Relaxed structures: KCu4S3

In KCu4S3, every K atom was replaced by Rb or Tl. Each began in the structure of KCu4S3, and the atoms and the lattice relaxed within its symmetry.

KCu4S3 (P4/mmm), relaxed in PBEsol (VASP):
{"group": "P4/mmm", "cell": {"a": 3.815, "c": 9.193}, "sites": [["Cu", "4i", 0, 0.5, 0.1598], ["K", "1b", 0, 0, 0.5], ["S", "1a", 0, 0, 0], ["S", "2h", 0.5, 0.5, 0.296]]}

KCu4S3 (P4/mmm), relaxed in LDA (Quantum ESPRESSO):
{"group": "P4/mmm", "cell": {"a": 3.758, "c": 9.043}, "sites": [["Cu", "4i", 0, 0.5, 0.1614], ["K", "1b", 0, 0, 0.5], ["S", "1a", 0, 0, 0], ["S", "2h", 0.5, 0.5, 0.3002]]}

RbCu4S3 (P4/mmm), relaxed in PBEsol (VASP):
{"group": "P4/mmm", "cell": {"a": 3.85, "c": 9.353}, "sites": [["Cu", "4i", 0, 0.5, 0.1546], ["Rb", "1b", 0, 0, 0.5], ["S", "1a", 0, 0, 0], ["S", "2h", 0.5, 0.5, 0.2857]]}

RbCu4S3 (P4/mmm), relaxed in LDA (Quantum ESPRESSO):
{"group": "P4/mmm", "cell": {"a": 3.789, "c": 9.221}, "sites": [["Cu", "4i", 0, 0.5, 0.156], ["Rb", "1b", 0, 0, 0.5], ["S", "1a", 0, 0, 0], ["S", "2h", 0.5, 0.5, 0.2895]]}

TlCu4S3 (P4/mmm), relaxed in PBEsol (VASP):
{"group": "P4/mmm", "cell": {"a": 3.795, "c": 9.298}, "sites": [["Cu", "4i", 0, 0.5, 0.1596], ["S", "1a", 0, 0, 0], ["S", "2h", 0.5, 0.5, 0.2956], ["Tl", "1b", 0, 0, 0.5]]}

TlCu4S3 (P4/mmm), relaxed in LDA (Quantum ESPRESSO):
{"group": "P4/mmm", "cell": {"a": 3.712, "c": 9.302}, "sites": [["Cu", "4i", 0, 0.5, 0.1603], ["S", "1a", 0, 0, 0], ["S", "2h", 0.5, 0.5, 0.2991], ["Tl", "1b", 0, 0, 0.5]]}

RbCu4S3 (P4/mmm), held on the lattice of KCu4S3, relaxed in PBEsol (VASP):
{"group": "P4/mmm", "cell": {"a": 3.815, "c": 9.193}, "sites": [["Cu", "4i", 0, 0.5, 0.1568], ["Rb", "1b", 0, 0, 0.5], ["S", "1a", 0, 0, 0], ["S", "2h", 0.5, 0.5, 0.2912]]}

RbCu4S3 (P4/mmm), held on the lattice of KCu4S3, relaxed in LDA (Quantum ESPRESSO):
{"group": "P4/mmm", "cell": {"a": 3.758, "c": 9.032}, "sites": [["Cu", "4i", 0, 0.5, 0.1578], ["Rb", "1b", 0, 0, 0.5], ["S", "1a", 0, 0, 0], ["S", "2h", 0.5, 0.5, 0.2949]]}
